Crystal record: Ag4GeSb3Te8 (R-3m)

The starting structure is a calculated one from the Alexandria database (agm004711466).

How was it computed?
Structure relaxed by r2SCAN in our DFT code. Relaxed separately: PBEsol (our DFT code), the machine-learned potential MACE-MPA-0 and the hybrid HSE12s (our DFT code).

Computing times, on virtual CPUs of a shared AMD EPYC server
Method | k-points | One run
r2SCAN (our DFT code) | 4×4×4 | 53 s on 2 CPUs
r2SCAN (VASP) | 4×4×4 | not given
PBEsol (our DFT code) | 4×4×4 | 54 s on 1 CPU
OFR2 (VASP) | 4×4×4 | not given
r2SCAN+SOC (our DFT code) | 4×4×4 | 52 s on 6 CPUs
HSE12s (our DFT code) | 4×4×4 | 68 s on 8 CPUs
HSE06 (our DFT code) | 4×4×4 | 65 s on 8 CPUs
MACE-MPA-0 | n/a | under 1 s on 1 CPU
One run is the wall time to compute the 16-atom cell from scratch, at fixed geometry with those k-points, plus any analysis of its bands, orbitals and charges, which differs between methods.

HSE12s tends to make a metal's bands too wide and its moments too large, so a GGA is often nearer to measurement. HSE12s is a refit of the screened hybrid HSE06, with more exact exchange of half the range. The density of states is a broadened average over interpolated bands, and can be 20% or more from the value at the Fermi level itself.

What does the calculation predict?
Property | r2SCAN | PBEsol | MACE-MPA-0 | HSE12s
Formation energy (eV/atom) | −0.084 | −0.076 | −0.115 | n/a
Bulk modulus (GPa) | n/a | 63 | 45 | n/a
Density of states within 0.4 eV of E_F (states/eV per atom) | 0.27 | 0.33 | n/a | 0.23
Shear modulus (GPa) | n/a | 23 | 17 | n/a

What is known of its stability?
At 0 K, PBEsol finds no imaginary vibration at the zone centre.

Where are the atoms?
The crystal is trigonal (R-3m). Its primitive cell in POSCAR format:
Ag4GeSb3Te8
1.0
4.2809 2.4716 6.9501
-4.2809 2.4716 6.9501
0 -4.9432 6.9501
Ge Ag Sb Te
1 4 3 8
Direct
0.5 0.5 0.5
0 0 0
0.5 0.5 0
0 0.5 0.5
0.5 0 0.5
0 0 0.5
0.5 0 0
0 0.5 0
0.2538 0.2538 0.2538
0.7462 0.7462 0.7462
0.7491 0.2585 0.7491
0.2509 0.7415 0.2509
0.7491 0.7491 0.2585
0.2509 0.2509 0.7415
0.2585 0.7491 0.7491
0.7415 0.2509 0.2509